Relaxed structures: Sr3CuPtO6

In Sr3CuPtO6, one Pt atom in 4 was replaced by Cr or Nb. All runs used one cell of 44 atoms, in which the atoms and the lattice relaxed.

Sr3CuPtO6 (C2/c), spin-polarized, not the ground state, relaxed in HSE12:
{"group": "C2/c", "cell": {"a": 9.3, "b": 9.714, "c": 6.667, "beta": 91.91}, "sites": [["Cu", "4e", 0, 0.3028, 0.75], ["O", "8f", 0.0566, 0.3378, 0.0356], ["O", "8f", 0.1463, 0.0731, 0.9295], ["O", "8f", 0.2092, 0.3119, 0.716], ["Pt", "4c", 0.25, 0.25, 0], ["Sr", "4e", 0, 0.1005, 0.25], ["Sr", "8f", 0.1857, 0.425, 0.3776]]}

Cr substituting for Pt in Sr3CuPtO6 (C2/c), 1 in 4, spin-polarized, not the ground state, relaxed in r2SCAN:
{"group": "P-1", "cell": {"a": 9.274, "b": 9.355, "c": 9.374, "alpha": 62.5, "beta": 61.98, "gamma": 61.95}, "sites": [["Cr", "1c", 0, 0.5, 0], ["Cu", "2i", 0.119, 0.5686, 0.1773], ["Cu", "2i", 0.3729, 0.9312, 0.3185], ["O", "2i", 0.0358, 0.6787, 0.3544], ["O", "2i", 0.0627, 0.7, 0.8668], ["O", "2i", 0.1079, 0.4226, 0.7963], ["O", "2i", 0.1447, 0.9582, 0.3256], ["O", "2i", 0.1789, 0.8909, 0.0347], ["O", "2i", 0.2067, 0.3943, 0.0641], ["O", "2i", 0.287, 0.1073, 0.4286], ["O", "2i", 0.3187, 0.6106, 0.4614], ["O", "2i", 0.3479, 0.5441, 0.1693], ["O", "2i", 0.3996, 0.0785, 0.7057], ["O", "2i", 0.4287, 0.7862, 0.643], ["O", "2i", 0.4604, 0.8219, 0.1417], ["Pt", "1f", 0.5, 0, 0.5], ["Pt", "2i", 0.2478, 0.7501, 0.2478], ["Sr", "2i", 0.0015, 0.2397, 0.3853], ["Sr", "2i", 0.1242, 0.9746, 0.7735], ["Sr", "2i", 0.2475, 0.3647, 0.5134], ["Sr", "2i", 0.2539, 0.136, 0.9847], ["Sr", "2i", 0.3749, 0.5202, 0.7265], ["Sr", "2i", 0.4946, 0.2635, 0.1148]]}

Cr substituting for Pt in Sr3CuPtO6 (C2/c), 1 in 4, spin-polarized, not the ground state, relaxed in PBEsol:
{"group": "P-1", "cell": {"a": 9.245, "b": 9.316, "c": 9.335, "alpha": 62.13, "beta": 61.6, "gamma": 61.57}, "sites": [["Cr", "1c", 0, 0.5, 0], ["Cu", "2i", 0.1191, 0.5677, 0.1772], ["Cu", "2i", 0.3727, 0.9315, 0.3183], ["O", "2i", 0.0353, 0.6788, 0.3547], ["O", "2i", 0.0623, 0.7001, 0.8668], ["O", "2i", 0.1088, 0.4239, 0.7963], ["O", "2i", 0.1433, 0.9589, 0.3248], ["O", "2i", 0.1791, 0.8914, 0.0338], ["O", "2i", 0.2073, 0.3928, 0.0639], ["O", "2i", 0.2865, 0.1085, 0.4291], ["O", "2i", 0.3179, 0.61, 0.4623], ["O", "2i", 0.3481, 0.5435, 0.1697], ["O", "2i", 0.3985, 0.078, 0.7064], ["O", "2i", 0.4292, 0.7853, 0.6433], ["O", "2i", 0.4606, 0.8212, 0.1408], ["Pt", "1f", 0.5, 0, 0.5], ["Pt", "2i", 0.2475, 0.75, 0.2477], ["Sr", "2i", 0.0032, 0.2391, 0.3844], ["Sr", "2i", 0.1243, 0.9737, 0.7744], ["Sr", "2i", 0.2463, 0.3654, 0.5136], ["Sr", "2i", 0.2555, 0.1354, 0.9843], ["Sr", "2i", 0.3748, 0.5213, 0.7253], ["Sr", "2i", 0.4934, 0.2634, 0.1158]]}

Cr substituting for Pt in Sr3CuPtO6 (C2/c), 1 in 4, spin-polarized, not the ground state, relaxed in HSE06:
{"group": "P-1", "cell": {"a": 9.258, "b": 9.332, "c": 9.35, "alpha": 62.62, "beta": 62.12, "gamma": 62.09}, "sites": [["Cr", "1c", 0, 0.5, 0], ["Cu", "2i", 0.1192, 0.5705, 0.1757], ["Cu", "2i", 0.373, 0.9289, 0.3208], ["O", "2i", 0.0365, 0.6794, 0.3538], ["O", "2i", 0.0622, 0.6993, 0.8666], ["O", "2i", 0.1071, 0.4219, 0.7977], ["O", "2i", 0.1455, 0.9562, 0.327], ["O", "2i", 0.1792, 0.8914, 0.0358], ["O", "2i", 0.2062, 0.3953, 0.0634], ["O", "2i", 0.288, 0.1065, 0.429], ["O", "2i", 0.3183, 0.6104, 0.4604], ["O", "2i", 0.3475, 0.546, 0.1683], ["O", "2i", 0.4001, 0.0799, 0.7036], ["O", "2i", 0.4288, 0.7876, 0.6432], ["O", "2i", 0.4595, 0.8212, 0.1426], ["Pt", "1f", 0.5, 0, 0.5], ["Pt", "2i", 0.2478, 0.7502, 0.248], ["Sr", "2i", 0.0019, 0.2385, 0.3858], ["Sr", "2i", 0.1241, 0.974, 0.7744], ["Sr", "2i", 0.2473, 0.3642, 0.5145], ["Sr", "2i", 0.2541, 0.1369, 0.9835], ["Sr", "2i", 0.3746, 0.521, 0.7259], ["Sr", "2i", 0.4947, 0.2647, 0.1141]]}

Cr substituting for Pt in Sr3CuPtO6 (C2/c), 1 in 4, spin-polarized, not the ground state, relaxed in HSE12:
{"group": "P-1", "cell": {"a": 9.231, "b": 9.305, "c": 9.324, "alpha": 62.67, "beta": 62.21, "gamma": 62.19}, "sites": [["Cr", "1c", 0, 0.5, 0], ["Cu", "2i", 0.1193, 0.5714, 0.175], ["Cu", "2i", 0.3731, 0.9281, 0.3215], ["O", "2i", 0.0367, 0.6791, 0.3541], ["O", "2i", 0.0624, 0.699, 0.8674], ["O", "2i", 0.1071, 0.4221, 0.7978], ["O", "2i", 0.1454, 0.9561, 0.3268], ["O", "2i", 0.1789, 0.8904, 0.0361], ["O", "2i", 0.2058, 0.3951, 0.0637], ["O", "2i", 0.2883, 0.1068, 0.4286], ["O", "2i", 0.3186, 0.6113, 0.4601], ["O", "2i", 0.3477, 0.546, 0.1685], ["O", "2i", 0.3999, 0.08, 0.7035], ["O", "2i", 0.4285, 0.788, 0.6423], ["O", "2i", 0.4594, 0.8215, 0.1423], ["Pt", "1f", 0.5, 0, 0.5], ["Pt", "2i", 0.2478, 0.7501, 0.248], ["Sr", "2i", 0.0018, 0.2383, 0.3858], ["Sr", "2i", 0.1241, 0.9746, 0.7739], ["Sr", "2i", 0.2474, 0.3643, 0.5146], ["Sr", "2i", 0.2541, 0.1366, 0.9836], ["Sr", "2i", 0.3746, 0.5205, 0.7264], ["Sr", "2i", 0.4948, 0.2648, 0.1142]]}

Nb substituting for Pt in Sr3CuPtO6 (C2/c), 1 in 4, spin-polarized, not the ground state, relaxed in r2SCAN:
{"group": "P-1", "cell": {"a": 9.337, "b": 9.416, "c": 9.431, "alpha": 62.43, "beta": 61.89, "gamma": 61.94}, "sites": [["Cu", "2i", 0.1221, 0.5719, 0.178], ["Cu", "2i", 0.3732, 0.9317, 0.3199], ["Nb", "1c", 0, 0.5, 0], ["O", "2i", 0.037, 0.6785, 0.3606], ["O", "2i", 0.0677, 0.7067, 0.8575], ["O", "2i", 0.1171, 0.4159, 0.7991], ["O", "2i", 0.145, 0.9575, 0.3266], ["O", "2i", 0.1788, 0.8879, 0.0375], ["O", "2i", 0.2137, 0.3851, 0.0645], ["O", "2i", 0.2873, 0.1064, 0.4307], ["O", "2i", 0.3169, 0.6104, 0.4637], ["O", "2i", 0.3548, 0.5438, 0.1729], ["O", "2i", 0.3989, 0.0761, 0.7062], ["O", "2i", 0.4307, 0.7868, 0.641], ["O", "2i", 0.4593, 0.8228, 0.1427], ["Pt", "1f", 0.5, 0, 0.5], ["Pt", "2i", 0.2484, 0.7497, 0.2502], ["Sr", "2i", 0.003, 0.2328, 0.3914], ["Sr", "2i", 0.1258, 0.9765, 0.7732], ["Sr", "2i", 0.2449, 0.3646, 0.5139], ["Sr", "2i", 0.2634, 0.124, 0.9868], ["Sr", "2i", 0.3836, 0.5211, 0.7203], ["Sr", "2i", 0.4955, 0.2665, 0.1149]]}

Nb substituting for Pt in Sr3CuPtO6 (C2/c), 1 in 4, spin-polarized, not the ground state, relaxed in PBEsol:
{"group": "P-1", "cell": {"a": 9.297, "b": 9.371, "c": 9.383, "alpha": 62.23, "beta": 61.65, "gamma": 61.69}, "sites": [["Cu", "2i", 0.1211, 0.57, 0.1778], ["Cu", "2i", 0.3732, 0.9322, 0.3191], ["Nb", "1c", 0, 0.5, 0], ["O", "2i", 0.0369, 0.6777, 0.3592], ["O", "2i", 0.0676, 0.7077, 0.8557], ["O", "2i", 0.1183, 0.415, 0.7984], ["O", "2i", 0.1436, 0.9576, 0.3257], ["O", "2i", 0.1788, 0.8882, 0.0366], ["O", "2i", 0.2151, 0.3847, 0.0641], ["O", "2i", 0.2868, 0.108, 0.431], ["O", "2i", 0.3161, 0.6093, 0.4643], ["O", "2i", 0.3532, 0.5431, 0.1725], ["O", "2i", 0.3976, 0.075, 0.7074], ["O", "2i", 0.4309, 0.786, 0.6407], ["O", "2i", 0.4596, 0.8214, 0.1417], ["Pt", "1f", 0.5, 0, 0.5], ["Pt", "2i", 0.248, 0.7491, 0.2497], ["Sr", "2i", 0.0042, 0.2315, 0.3917], ["Sr", "2i", 0.1259, 0.9757, 0.7741], ["Sr", "2i", 0.2444, 0.3642, 0.5143], ["Sr", "2i", 0.265, 0.123, 0.9867], ["Sr", "2i", 0.3834, 0.5224, 0.7188], ["Sr", "2i", 0.495, 0.266, 0.1159]]}

Nb substituting for Pt in Sr3CuPtO6 (C2/c), 1 in 4, spin-polarized, not the ground state, relaxed in HSE06:
{"group": "P-1", "cell": {"a": 9.33, "b": 9.403, "c": 9.417, "alpha": 62.42, "beta": 61.98, "gamma": 62.02}, "sites": [["Cu", "2i", 0.1223, 0.5752, 0.1761], ["Cu", "2i", 0.3732, 0.93, 0.3219], ["Nb", "1c", 0, 0.5, 0], ["O", "2i", 0.0376, 0.68, 0.3629], ["O", "2i", 0.0683, 0.7056, 0.8574], ["O", "2i", 0.1163, 0.4156, 0.8006], ["O", "2i", 0.1465, 0.9561, 0.3282], ["O", "2i", 0.1792, 0.8889, 0.039], ["O", "2i", 0.2132, 0.3843, 0.0632], ["O", "2i", 0.2884, 0.1042, 0.4313], ["O", "2i", 0.3173, 0.6106, 0.4629], ["O", "2i", 0.3561, 0.5458, 0.1729], ["O", "2i", 0.4005, 0.078, 0.7036], ["O", "2i", 0.431, 0.788, 0.6422], ["O", "2i", 0.4581, 0.8239, 0.1439], ["Pt", "1f", 0.5, 0, 0.5], ["Pt", "2i", 0.2487, 0.7502, 0.2509], ["Sr", "2i", 0.0033, 0.2323, 0.3914], ["Sr", "2i", 0.1258, 0.9756, 0.7744], ["Sr", "2i", 0.2434, 0.3655, 0.5141], ["Sr", "2i", 0.2638, 0.1248, 0.9851], ["Sr", "2i", 0.3837, 0.522, 0.7197], ["Sr", "2i", 0.495, 0.2689, 0.1136]]}

Nb substituting for Pt in Sr3CuPtO6 (C2/c), 1 in 4, spin-polarized, not the ground state, relaxed in HSE12:
{"group": "P-1", "cell": {"a": 9.304, "b": 9.377, "c": 9.394, "alpha": 62.45, "beta": 62.04, "gamma": 62.09}, "sites": [["Cu", "2i", 0.1226, 0.5765, 0.1753], ["Cu", "2i", 0.3733, 0.9291, 0.3228], ["Nb", "1c", 0, 0.5, 0], ["O", "2i", 0.0378, 0.68, 0.3635], ["O", "2i", 0.0683, 0.7055, 0.858], ["O", "2i", 0.1156, 0.4159, 0.8006], ["O", "2i", 0.1467, 0.956, 0.3283], ["O", "2i", 0.1791, 0.8881, 0.0394], ["O", "2i", 0.2131, 0.3843, 0.0631], ["O", "2i", 0.2888, 0.1044, 0.431], ["O", "2i", 0.3176, 0.6114, 0.4625], ["O", "2i", 0.3565, 0.5458, 0.1731], ["O", "2i", 0.4004, 0.0782, 0.7033], ["O", "2i", 0.4308, 0.7884, 0.6416], ["O", "2i", 0.458, 0.8241, 0.1437], ["Pt", "1f", 0.5, 0, 0.5], ["Pt", "2i", 0.2488, 0.7503, 0.251], ["Sr", "2i", 0.0035, 0.2322, 0.3913], ["Sr", "2i", 0.1257, 0.9761, 0.774], ["Sr", "2i", 0.2432, 0.3658, 0.514], ["Sr", "2i", 0.2637, 0.1248, 0.9849], ["Sr", "2i", 0.3839, 0.5218, 0.7199], ["Sr", "2i", 0.4951, 0.2691, 0.1135]]}
